Relaxed structures: AgCu9

Films of AgCu9 with (100) faces were cut to different thicknesses. Each has the bulk's composition, and bare surfaces. The in-plane lattice was held at the bulk's, and all atoms relaxed.

AgCu9 (Cmmm), relaxed in PBEsol:
{"group": "Cmmm", "cell": {"a": 3.635, "b": 17.993, "c": 3.635}, "sites": [["Ag", "2c", 0, 0.5, 0.5], ["Cu", "2a", 0, 0, 0], ["Cu", "4i", 0, 0.202, 0], ["Cu", "4i", 0, 0.394, 0], ["Cu", "4j", 0, 0.106, 0.5], ["Cu", "4j", 0, 0.2981, 0.5]]}

The (100) surface of AgCu9 (Cmmm), 3.6 Å film, relaxed in r2SCAN:
20
Lattice="18.0629 0 0 0 3.6527 0 0 0 14.8175" pbc="T T F"
Ag 0 1.826 6.008
Cu 1.958 0 6.405
Cu 16.105 0 6.405
Cu 3.68 1.826 6.528
Cu 14.383 1.826 6.528
Cu 5.453 0 6.614
Cu 12.61 0 6.614
Cu 7.277 1.826 6.767
Cu 10.786 1.826 6.767
Cu 9.031 0 6.876
Cu 0 0 7.942
Cu 1.755 1.826 8.051
Cu 16.308 1.826 8.051
Cu 3.578 0 8.204
Cu 14.485 0 8.204
Cu 5.351 1.826 8.29
Cu 12.712 1.826 8.29
Cu 7.074 0 8.413
Cu 10.989 0 8.413
Ag 9.031 1.826 8.809

The (100) surface of AgCu9 (Cmmm), 3.6 Å film, relaxed in PBEsol:
20
Lattice="17.991 0 0 0 3.6347 0 0 0 14.8175" pbc="T T F"
Ag 0 1.817 6.052
Cu 1.942 0 6.411
Cu 16.049 0 6.411
Cu 3.665 1.817 6.527
Cu 14.326 1.817 6.527
Cu 5.431 0 6.612
Cu 12.56 0 6.612
Cu 7.24 1.817 6.755
Cu 10.751 1.817 6.755
Cu 8.996 0 6.855
Cu 0 0 7.963
Cu 1.756 1.817 8.063
Cu 16.235 1.817 8.063
Cu 3.565 0 8.206
Cu 14.426 0 8.206
Cu 5.331 1.817 8.29
Cu 12.66 1.817 8.29
Cu 7.054 0 8.407
Cu 10.937 0 8.407
Ag 8.996 1.817 8.766

The (100) surface of AgCu9 (Cmmm), 5.5 Å film, relaxed in r2SCAN:
30
Lattice="18.0629 0 0 0 3.6527 0 0 0 16.6351" pbc="T T F"
Ag 0 1.826 6.359
Cu 9.031 0 6.478
Cu 7.154 1.826 6.527
Cu 10.909 1.826 6.527
Cu 1.928 0 6.618
Cu 5.416 0 6.574
Cu 12.647 0 6.574
Cu 16.135 0 6.618
Cu 3.66 1.826 6.602
Cu 14.403 1.826 6.602
Cu 0 0 8.318
Cu 3.673 0 8.318
Cu 7.167 0 8.318
Cu 10.896 0 8.318
Cu 14.39 0 8.318
Cu 1.845 1.826 8.318
Cu 5.437 1.826 8.318
Ag 9.031 1.826 8.318
Cu 12.626 1.826 8.318
Cu 16.218 1.826 8.318
Cu 1.928 0 10.017
Cu 16.135 0 10.017
Cu 3.66 1.826 10.033
Cu 14.403 1.826 10.033
Cu 5.416 0 10.061
Cu 12.647 0 10.061
Cu 7.154 1.826 10.108
Cu 10.909 1.826 10.108
Cu 9.031 0 10.157
Ag 0 1.826 10.276

The (100) surface of AgCu9 (Cmmm), 5.5 Å film, relaxed in PBEsol:
30
Lattice="17.991 0 0 0 3.6347 0 0 0 16.6351" pbc="T T F"
Ag 0 1.817 6.379
Cu 8.996 0 6.486
Cu 7.13 1.817 6.532
Cu 10.861 1.817 6.532
Cu 1.912 0 6.617
Cu 5.393 0 6.578
Cu 12.598 0 6.578
Cu 16.079 0 6.617
Cu 3.641 1.817 6.604
Cu 14.35 1.817 6.604
Cu 0 0 8.318
Cu 3.653 0 8.318
Cu 7.142 0 8.318
Cu 10.849 0 8.318
Cu 14.338 0 8.318
Cu 1.836 1.817 8.318
Cu 5.414 1.817 8.318
Ag 8.996 1.817 8.318
Cu 12.577 1.817 8.318
Cu 16.155 1.817 8.318
Cu 1.912 0 10.018
Cu 16.079 0 10.018
Cu 3.641 1.817 10.031
Cu 14.35 1.817 10.031
Cu 5.393 0 10.057
Cu 8.996 0 10.149
Cu 12.598 0 10.057
Cu 7.13 1.817 10.103
Cu 10.861 1.817 10.103
Ag 0 1.817 10.256

The (100) surface of AgCu9 (Cmmm), 7.3 Å film, relaxed in r2SCAN:
40
Lattice="18.0629 0 0 0 3.6527 0 0 0 18.4526" pbc="T T F"
Ag 0 1.826 6.225
Cu 1.981 0 6.531
Cu 16.082 0 6.531
Cu 5.448 0 6.618
Cu 9.031 0 6.56
Cu 12.615 0 6.618
Cu 3.729 1.826 6.587
Cu 7.169 1.826 6.593
Cu 10.894 1.826 6.593
Cu 14.334 1.826 6.587
Cu 0 0 8.129
Cu 1.874 1.826 8.207
Cu 16.189 1.826 8.207
Cu 3.657 0 8.309
Cu 14.406 0 8.309
Cu 7.164 0 8.381
Cu 10.899 0 8.381
Cu 5.436 1.826 8.361
Ag 9.031 1.826 8.41
Cu 12.627 1.826 8.361
Ag 0 1.826 10.043
Cu 1.868 0 10.071
Cu 5.375 0 10.144
Cu 12.688 0 10.144
Cu 16.195 0 10.071
Cu 3.595 1.826 10.091
Cu 14.468 1.826 10.091
Cu 7.158 1.826 10.246
Cu 10.905 1.826 10.246
Cu 9.031 0 10.324
Cu 3.584 0 11.835
Cu 14.479 0 11.835
Cu 0 0 11.893
Cu 7.05 0 11.922
Cu 11.013 0 11.922
Cu 1.863 1.826 11.86
Cu 5.302 1.826 11.866
Cu 12.76 1.826 11.866
Cu 16.2 1.826 11.86
Ag 9.031 1.826 12.227

The (100) surface of AgCu9 (Cmmm), 7.3 Å film, relaxed in PBEsol:
40
Lattice="17.991 0 0 0 3.6347 0 0 0 18.4526" pbc="T T F"
Ag 0 1.817 6.256
Cu 1.962 0 6.539
Cu 16.029 0 6.539
Cu 5.425 0 6.622
Cu 8.996 0 6.568
Cu 12.566 0 6.622
Cu 3.707 1.817 6.593
Cu 7.145 1.817 6.599
Cu 10.846 1.817 6.599
Cu 14.284 1.817 6.593
Cu 0 0 8.145
Cu 1.863 1.817 8.217
Cu 16.128 1.817 8.217
Cu 3.64 0 8.313
Cu 14.351 0 8.313
Cu 7.138 0 8.383
Cu 10.853 0 8.383
Cu 5.414 1.817 8.362
Ag 8.996 1.817 8.409
Cu 12.577 1.817 8.362
Ag 0 1.817 10.043
Cu 1.857 0 10.07
Cu 5.355 0 10.14
Cu 12.636 0 10.14
Cu 16.134 0 10.07
Cu 3.582 1.817 10.09
Cu 14.409 1.817 10.09
Cu 7.133 1.817 10.235
Cu 10.858 1.817 10.235
Cu 8.996 0 10.307
Cu 3.571 0 11.83
Cu 14.421 0 11.83
Cu 0 0 11.884
Cu 7.033 0 11.913
Cu 10.958 0 11.913
Cu 1.85 1.817 11.854
Cu 5.289 1.817 11.86
Cu 12.702 1.817 11.86
Cu 16.141 1.817 11.854
Ag 8.996 1.817 12.197
